Monoclinic BaSrCd2F8 from first principles

BaSrCd2F8 was modelled from BaMgF4 (Cmc21) by replacing Mg by Cd, then replacing 50% of the Ba by Sr in an ordered pattern.

r2SCAN: meta-GGA DFT (our DFT code), gave the structure
HSE06: hybrid DFT (Quantum ESPRESSO), at the r2SCAN geometry
PBEsol: plane-wave DFT (our DFT code), relaxed for itself

Computing times, on virtual CPUs of a shared Intel Xeon server
Method | k-points | One run
r2SCAN (our DFT code) | 6×6×4 | 3.3 min on 2 CPUs
PBEsol (our DFT code) | 6×6×4 | 3.5 min on 1 CPU
r2SCAN+D3(BJ) (our DFT code) | 6×6×4 | 5.6 min on 2 CPUs
HSE06 (Quantum ESPRESSO) | 3×3×2 | not given
DD-r2SCANH (VASP) | 3×3×2 | not given
One run is the wall time to compute the 12-atom cell from scratch, at fixed geometry with those k-points, plus any analysis of its bands, orbitals and charges, which differs between methods. One run of DD-r2SCANH (VASP) leaves out the run for its permittivity.

A machine-learned potential finds that this structure, once disturbed, distorts and gains at least 11 meV per atom. The HSE06 k-mesh misses a band edge, which was reached by a step of 0.25 eV along the r2SCAN bands.

The crystal is monoclinic (Cm). Its primitive cell in extended XYZ format, in Å:
12
Lattice="2.1639 -8.0164 0.0529 2.1639 8.0164 -0.0529 0 -0.0403 5.698" pbc="T T T"
F 2.164 -6.422 0.435
F 2.164 6.415 2.906
F 2.164 -3.291 4.162
F 2.164 3.232 1.414
F 2.164 -2.969 1.416
F 2.164 2.803 4.186
F 2.164 -0.775 5.17
F 2.164 0.71 2.308
Cd 2.164 -1.348 2.946
Cd 2.164 1.355 0.116
Sr 2.164 -5.199 2.695
Ba 2.164 5.253 5.542

At 0 K, r2SCAN finds no imaginary vibration at the zone centre, though PBEsol finds it unstable against strain.

Method | Band gap (eV) | Formation energy (eV/atom) | Volume per atom (Å³) | Harmonic-mean electron mass (m_e)
r2SCAN | 4.52 | −3.290 | 16.47 | 0.596
HSE06 | 5.69 | n/a | n/a | n/a
PBEsol | 3.83 | −2.995 | 16.40 | 0.571

In r2SCAN the gap is indirect; the valence edge is mainly F p and Cd d. The hybrid DD-r2SCANH in the program VASP disagrees on the band gap, giving 8.84 eV. AK13 in the program VASP disagrees on the harmonic-mean electron mass, giving 0.876 m_e.